Computed properties of Ca2LiGe (F-43m)

Ca2LiGe was derived from Mg2CuGe (F-43m; itself made from Li2ZnGe by substitution) by replacing Cu by Li, then replacing Mg by Ca.

How was it computed?
The geometry is from r2SCAN (VASP, 520 eV cutoff) under symmetry constraints. Values from PBE (Quantum ESPRESSO) and the machine-learned potential PET-OMAD-S follow a separate relaxation.

Computing times, on virtual CPUs of a shared server
Method | k-points | One run
r2SCAN (VASP) | 10×10×10 | not given
r2SCAN (GPAW) | 10×10×10 | 96 s on 2 CPUs
PBE (Quantum ESPRESSO) | 10×10×10 | not given
MS2 (GPAW) | 10×10×10 | 2.2 min on 2 CPUs
PET-OMAD-S | n/a | under 1 s on 1 CPU
One run is the wall time to compute the 4-atom cell from scratch, at fixed geometry with those k-points, plus any analysis of its bands, orbitals and charges, which differs between methods.

A machine-learned potential finds that this structure, once disturbed, distorts and gains at least 194 meV per atom. The density of states is a broadened average over interpolated bands, and can be 20% or more from the value at the Fermi level itself. The Fermi velocity is from interpolated bands, which at times puts it 10 to 20% too low.

Where are the atoms?
data_Ca2LiGe
_symmetry_space_group_name_H-M 'F-43m'
_symmetry_Int_Tables_number 216
_cell_length_a 7.252
_cell_length_b 7.252
_cell_length_c 7.252
_cell_angle_alpha 90
_cell_angle_beta 90
_cell_angle_gamma 90
loop_
_atom_site_label
_atom_site_fract_x
_atom_site_fract_y
_atom_site_fract_z
Ca1 0.25 0.25 0.25
Ca2 0 0 0
Li1 0.25 0.25 0.75
Ge1 0 0 0.5

What does the calculation predict?
Property | Method and value
Formation energy (eV/atom) | r2SCAN gives −0.177, PBE gives −0.163, PET-OMAD-S gives −0.214
Volume per atom (Å³) | r2SCAN gives 23.84, PBE gives 24.40, PET-OMAD-S gives 22.92
Density of states at E_F (states/eV per atom) | r2SCAN gives 0.61, PBE gives 0.65
Highest phonon at Γ (cm⁻¹) | PET-OMAD-S gives 277
Mean Fermi velocity (10⁵ m/s) | r2SCAN gives 4.6, PBE gives 4.3

It has no band gap in r2SCAN. Local-orbital optB88-vdW in the program CP2K has no result, as it failed a test of convergence.

What is known of its stability?
At 0 K, local-orbital PBE in the program SIESTA finds almost no stiffness against one strain.